Crystal record: KCoC4O4 (I-4)

KCoC4O4 was built from CsCoC4O4 (I-4) by replacing Cs by K.

How was it computed?
The geometry is from r2SCAN (VASP, 520 eV cutoff) under symmetry constraints. Values from the hybrid HSE06 (VASP) and PBEsol (Quantum ESPRESSO) follow a separate relaxation.

Computing times, on virtual CPUs of a shared Intel Xeon server
Method | k-points | One run
r2SCAN (VASP) | 6×6×6 | not given
PBEsol (Quantum ESPRESSO) | 6×6×6 | 2.2 min on 6 CPUs
HSE06 (VASP) | 3×3×3 | not given
DD-PBE0 (VASP) | 3×3×3 | not given
One run is the wall time to compute the 10-atom cell from scratch, at fixed geometry with those k-points, plus any analysis of its bands, orbitals and charges, which differs between methods. One run of DD-PBE0 (VASP) leaves out the run for its permittivity. Semilocal runs correct the energies, forces and stresses of HSE06 (VASP) for a coarse k-mesh, and a single run's time leaves them out.

The properties listed below are for a state with no moment on Co. The formation energy's elemental references include diamond-cubic C. The HSE06 k-mesh is coarse, which can put its gap about 0.1 eV off.

What does the calculation predict?
Property | r2SCAN | HSE06 | PBEsol
Band gap (eV) | 4.02 | 4.93 | 3.78
Formation energy (eV/atom) | −0.901 | −0.782 | −0.824
Volume per atom (Å³) | 16.61 | 18.04 | 17.20
Harmonic-mean hole mass (m_e) | 4.02 | n/a | n/a

In r2SCAN the gap is indirect; the valence edge is mainly Co d and O p; the conduction edge is mainly Co d and C p. The hybrid DD-PBE0 in the program VASP disagrees on the band gap, giving 6.59 eV.

What is known of its stability?
At 0 K, the machine-learned potential PET-OMat-S finds almost no stiffness against one strain.

Where are the atoms?
The crystal is tetragonal (I-4). Its primitive cell in extended XYZ format, in Å:
10
Lattice="4.0782 4.0782 -2.4961 -4.0782 -4.0782 -2.4961 -4.0782 4.0782 2.4961" pbc="T T T"
C -2.758 0.384 -2.678
C 0.384 2.758 -2.314
C -1.32 3.694 -0.182
C -4.463 1.32 0.182
O -1.895 0.622 -1.926
O 0.622 1.895 -3.066
O -2.183 3.457 0.57
O -4.7 2.183 -0.57
Co 0 4.078 -1.248
K 0 0 0

K has 4 O at 2.77 Å; Co has 4 C at 1.74 Å.